Relaxed structures: MgCdSSe

Films of MgCdSSe with (010) faces were cut to different thicknesses. Each has the bulk's composition, and bare surfaces. Indices refer to the conventional cell of the ordered crystal (Pmc21). The in-plane lattice was held at the bulk's, and all atoms relaxed.

MgCdSSe (Pmc21), relaxed in HSE06:
{"group": "Pmc2_1", "cell": {"a": 4.204, "b": 7.236, "c": 6.783}, "sites": [["Cd", "2a", 0, 0.3236, 0.991], ["Mg", "2b", 0.5, 0.1562, 0.5078], ["S", "2b", 0.5, 0.1566, 0.8697], ["Se", "2a", 0, 0.3243, 0.3833]]}

MgCdSSe (Pmc21), relaxed in r2SCAN+D4:
{"group": "Pmc2_1", "cell": {"a": 4.185, "b": 7.2, "c": 6.752}, "sites": [["Cd", "2a", 0, 0.3234, 0.991], ["Mg", "2b", 0.5, 0.1567, 0.5077], ["S", "2b", 0.5, 0.1563, 0.8695], ["Se", "2a", 0, 0.3242, 0.3836]]}

The (010) surface of MgCdSSe (Pmc21), 7.2 Å film, relaxed in HSE06:
8
Lattice="6.7827 0 0 0 4.2036 0 0 0 17.6778" pbc="T T F"
Se 5.976 0 6.248
Cd 3.604 0 7.12
Mg 6.686 2.102 7.493
S 2.398 2.102 7.827
S 5.789 2.102 9.851
Mg 3.295 2.102 10.185
Cd 0.212 0 10.557
Se 2.585 0 11.43

The (010) surface of MgCdSSe (Pmc21), 7.2 Å film, relaxed in PBEsol:
8
Lattice="6.7477 0 0 0 4.1763 0 0 0 17.6778" pbc="T T F"
Se 5.936 0 6.232
Cd 3.607 0 7.176
Mg 6.639 2.088 7.497
S 2.385 2.088 7.831
S 5.759 2.088 9.847
Mg 3.266 2.088 10.181
Cd 0.233 0 10.502
Se 2.562 0 11.446

The (010) surface of MgCdSSe (Pmc21), 7.2 Å film, relaxed in r2SCAN:
8
Lattice="6.7764 0 0 0 4.2001 0 0 0 17.6778" pbc="T T F"
Se 5.97 0 6.245
Cd 3.61 0 7.147
Mg 6.679 2.1 7.485
S 2.388 2.1 7.84
S 5.776 2.1 9.838
Mg 3.291 2.1 10.193
Cd 0.221 0 10.531
Se 2.582 0 11.433

The (010) surface of MgCdSSe (Pmc21), 7.2 Å film, relaxed in r2SCAN+D4:
8
Lattice="6.7522 0 0 0 4.1852 0 0 0 17.6778" pbc="T T F"
Se 5.95 0 6.234
Cd 3.599 0 7.155
Mg 6.654 2.093 7.48
S 2.377 2.093 7.852
S 5.753 2.093 9.826
Mg 3.278 2.093 10.198
Cd 0.223 0 10.523
Se 2.574 0 11.444

The (010) surface of MgCdSSe (Pmc21), 14.4 Å film, relaxed in HSE06:
16
Lattice="6.7827 0 0 0 4.2036 0 0 0 24.8571" pbc="T T F"
Se 6.086 0 6.255
Cd 3.688 0 7.02
Mg 6.752 2.102 7.544
S 2.476 2.102 7.727
S 5.82 2.102 9.87
Mg 3.366 2.102 10.03
Cd 6.628 0 11.076
Se 2.511 0 11.216
Se 5.903 0 13.641
Cd 3.237 0 13.781
Mg 6.758 2.102 14.828
S 2.429 2.102 14.987
S 5.868 2.102 17.13
Mg 3.36 2.102 17.313
Cd 0.297 0 17.837
Se 2.695 0 18.602

The (010) surface of MgCdSSe (Pmc21), 14.4 Å film, relaxed in PBEsol:
16
Lattice="6.7477 0 0 0 4.1763 0 0 0 24.8571" pbc="T T F"
Se 6.061 0 6.267
Cd 3.704 0 7.11
Mg 6.717 2.088 7.575
S 2.471 2.088 7.754
S 5.79 2.088 9.892
Mg 3.34 2.088 10.058
Cd 6.581 0 11.081
Se 2.472 0 11.242
Se 5.846 0 13.615
Cd 3.207 0 13.776
Mg 6.714 2.088 14.799
S 2.416 2.088 14.965
S 5.845 2.088 17.103
Mg 3.343 2.088 17.283
Cd 0.33 0 17.747
Se 2.687 0 18.59

The (010) surface of MgCdSSe (Pmc21), 14.4 Å film, relaxed in r2SCAN:
16
Lattice="6.7764 0 0 0 4.2001 0 0 0 24.8571" pbc="T T F"
Se 6.086 0 6.259
Cd 3.698 0 7.048
Mg 6.749 2.1 7.545
S 2.471 2.1 7.74
S 5.809 2.1 9.866
Mg 3.357 2.1 10.04
Cd 6.617 0 11.073
Se 2.505 0 11.221
Se 5.893 0 13.636
Cd 3.229 0 13.784
Mg 6.746 2.1 14.817
S 2.421 2.1 14.991
S 5.86 2.1 17.117
Mg 3.361 2.1 17.312
Cd 0.31 0 17.809
Se 2.698 0 18.599

The (010) surface of MgCdSSe (Pmc21), 14.4 Å film, relaxed in r2SCAN+D4:
16
Lattice="6.7522 0 0 0 4.1852 0 0 0 24.8571" pbc="T T F"
Se 6.067 0 6.262
Cd 3.687 0 7.068
Mg 6.724 2.093 7.553
S 2.46 2.093 7.761
S 5.787 2.093 9.867
Mg 3.344 2.093 10.053
Cd 6.595 0 11.07
Se 2.497 0 11.232
Se 5.873 0 13.625
Cd 3.219 0 13.787
Mg 6.72 2.093 14.804
S 2.411 2.093 14.99
S 5.836 2.093 17.096
Mg 3.348 2.093 17.304
Cd 0.311 0 17.789
Se 2.691 0 18.595

The (010) surface of MgCdSSe (Pmc21), 21.5 Å film, relaxed in HSE06:
24
Lattice="6.7827 0 0 0 4.2036 0 0 0 32.0364" pbc="T T F"
Se 6.12 0 6.234
Cd 3.717 0 6.982
Mg 6.781 2.102 7.526
S 2.506 2.102 7.686
S 5.85 2.102 9.853
Mg 3.397 2.102 9.986
Cd 6.647 0 11.071
Se 2.534 0 11.164
Se 5.938 0 13.639
Cd 3.281 0 13.71
S 2.448 2.102 14.908
Mg 6.774 2.102 14.863
S 5.839 2.102 17.129
Mg 3.383 2.102 17.173
Cd 6.672 0 18.326
Se 2.547 0 18.397
Se 5.925 0 20.872
Cd 3.255 0 20.965
Mg 0.005 2.102 22.05
S 2.459 2.102 22.183
S 5.898 2.102 24.35
Mg 3.389 2.102 24.511
Cd 0.326 0 25.055
Se 2.728 0 25.803

The (010) surface of MgCdSSe (Pmc21), 21.5 Å film, relaxed in PBEsol:
24
Lattice="6.7477 0 0 0 4.1763 0 0 0 32.0364" pbc="T T F"
Se 6.096 0 6.275
Cd 3.734 0 7.1
Mg 6.746 2.088 7.585
S 2.503 2.088 7.74
S 5.824 2.088 9.904
Mg 3.374 2.088 10.042
Cd 6.604 0 11.104
Se 2.5 0 11.216
Se 5.89 0 13.642
Cd 3.258 0 13.733
S 2.439 2.088 14.909
Mg 6.736 2.088 14.862
S 5.813 2.088 17.127
Mg 3.362 2.088 17.174
Cd 6.632 0 18.304
Se 2.516 0 18.394
Se 5.873 0 20.82
Cd 3.23 0 20.932
Mg 0 2.088 21.995
S 2.45 2.088 22.132
S 5.877 2.088 24.297
Mg 3.373 2.088 24.451
Cd 0.36 0 24.936
Se 2.722 0 25.761

The (010) surface of MgCdSSe (Pmc21), 21.5 Å film, relaxed in r2SCAN:
24
Lattice="6.7764 0 0 0 4.2001 0 0 0 32.0364" pbc="T T F"
Se 6.121 0 6.243
Cd 3.728 0 7.014
Mg 0.003 2.1 7.532
S 2.503 2.1 7.702
S 5.841 2.1 9.855
Mg 3.39 2.1 10
Cd 6.636 0 11.075
Se 2.529 0 11.172
Se 5.932 0 13.64
Cd 3.275 0 13.716
S 2.442 2.1 14.913
Mg 6.765 2.1 14.859
S 5.83 2.1 17.123
Mg 3.377 2.1 17.177
Cd 6.663 0 18.321
Se 2.543 0 18.396
Se 5.917 0 20.864
Cd 3.248 0 20.962
Mg 0.001 2.1 22.036
S 2.453 2.1 22.181
S 5.891 2.1 24.335
Mg 3.391 2.1 24.505
Cd 0.339 0 25.023
Se 2.733 0 25.794

The (010) surface of MgCdSSe (Pmc21), 21.5 Å film, relaxed in r2SCAN+D4:
24
Lattice="6.7522 0 0 0 4.1852 0 0 0 32.0364" pbc="T T F"
Se 6.103 0 6.26
Cd 3.717 0 7.046
Mg 0.002 2.093 7.554
S 2.491 2.093 7.735
S 5.819 2.093 9.87
Mg 3.376 2.093 10.025
Cd 6.613 0 11.087
Se 2.52 0 11.194
Se 5.911 0 13.645
Cd 3.264 0 13.73
S 2.431 2.093 14.921
Mg 6.74 2.093 14.86
S 5.807 2.093 17.115
Mg 3.364 2.093 17.176
Cd 6.64 0 18.307
Se 2.535 0 18.391
Se 5.896 0 20.842
Cd 3.237 0 20.95
Mg 0 2.093 22.011
S 2.443 2.093 22.166
S 5.867 2.093 24.301
Mg 3.378 2.093 24.482
Cd 0.341 0 24.991
Se 2.727 0 25.776
